Relaxed structures: FeRh4Si2

In FeRh4Si2, one Fe atom in 4 was replaced by Cr, Ni or Zn. All runs used one cell of 28 atoms, in which the atoms and the lattice relaxed.

FeRh4Si2 (R-3m), spin-polarized, relaxed in r2SCAN:
{"group": "R-3m", "cell": {"a": 4.066, "c": 19.989}, "sites": [["Fe", "3a", 0, 0, 0], ["Rh", "6c", 0, 0, 0.1255], ["Rh", "6c", 0, 0, 0.3753], ["Si", "6c", 0, 0, 0.2455]]}

Cr substituting for Fe in FeRh4Si2 (R-3m), 1 in 4, spin-polarized, relaxed in r2SCAN:
{"group": "R-3m", "cell": {"a": 8.14, "c": 19.981}, "sites": [["Cr", "3a", 0, 0, 0], ["Fe", "9e", 0, 0.5, 0], ["Rh", "6c", 0, 0, 0.1257], ["Rh", "6c", 0, 0, 0.3755], ["Rh", "18h", 0.0002, 0.5001, 0.1255], ["Rh", "18h", 0.0007, 0.5003, 0.3758], ["Si", "6c", 0, 0, 0.2456], ["Si", "18h", 0.0011, 0.5006, 0.7541]]}

Cr substituting for Fe in FeRh4Si2 (R-3m), 1 in 4, spin-polarized, relaxed in PBEsol:
{"group": "R-3m", "cell": {"a": 8.11, "c": 19.871}, "sites": [["Cr", "3a", 0, 0, 0], ["Fe", "9e", 0, 0.5, 0], ["Rh", "6c", 0, 0, 0.1256], ["Rh", "6c", 0, 0, 0.3752], ["Rh", "18h", 0.0003, 0.5002, 0.8745], ["Rh", "18h", 0.0003, 0.5002, 0.3757], ["Si", "6c", 0, 0, 0.246], ["Si", "18h", 0.0009, 0.5005, 0.7538]]}

Ni substituting for Fe in FeRh4Si2 (R-3m), 1 in 4, spin-polarized, relaxed in r2SCAN:
{"group": "R-3m", "cell": {"a": 8.119, "c": 19.954}, "sites": [["Fe", "9e", 0, 0.5, 0], ["Ni", "3a", 0, 0, 0], ["Rh", "6c", 0, 0, 0.1253], ["Rh", "6c", 0, 0, 0.3758], ["Rh", "18h", 0.0008, 0.5004, 0.6248], ["Rh", "18h", 0.0008, 0.5004, 0.1256], ["Si", "6c", 0, 0, 0.2453], ["Si", "18h", 0.0018, 0.5009, 0.7539]]}

Ni substituting for Fe in FeRh4Si2 (R-3m), 1 in 4, spin-polarized, relaxed in PBEsol:
{"group": "R-3m", "cell": {"a": 8.085, "c": 19.846}, "sites": [["Fe", "9e", 0, 0.5, 0], ["Ni", "3a", 0, 0, 0], ["Rh", "6c", 0, 0, 0.1256], ["Rh", "6c", 0, 0, 0.3762], ["Rh", "18h", 0.0001, 0.5, 0.6245], ["Rh", "18h", 0.0015, 0.5007, 0.1257], ["Si", "6c", 0, 0, 0.2458], ["Si", "18h", 0.0024, 0.5012, 0.7535]]}

Zn substituting for Fe in FeRh4Si2 (R-3m), 1 in 4, spin-polarized, relaxed in r2SCAN:
{"group": "R-3m", "cell": {"a": 8.124, "c": 20.0}, "sites": [["Fe", "9e", 0, 0.5, 0], ["Rh", "6c", 0, 0, 0.126], ["Rh", "6c", 0, 0, 0.3759], ["Rh", "18h", 0.0014, 0.5007, 0.376], ["Rh", "18h", 0.0014, 0.5007, 0.1256], ["Si", "6c", 0, 0, 0.2454], ["Si", "18h", 0.0003, 0.5002, 0.7544], ["Zn", "3a", 0, 0, 0]]}

Zn substituting for Fe in FeRh4Si2 (R-3m), 1 in 4, spin-polarized, relaxed in PBEsol:
{"group": "R-3m", "cell": {"a": 8.096, "c": 19.895}, "sites": [["Fe", "9e", 0, 0.5, 0], ["Rh", "6c", 0, 0, 0.1261], ["Rh", "6c", 0, 0, 0.3758], ["Rh", "18h", 0.0015, 0.5007, 0.1256], ["Rh", "18h", 0.0019, 0.501, 0.3762], ["Si", "6c", 0, 0, 0.2457], ["Si", "18h", 0.0002, 0.5001, 0.754], ["Zn", "3a", 0, 0, 0]]}
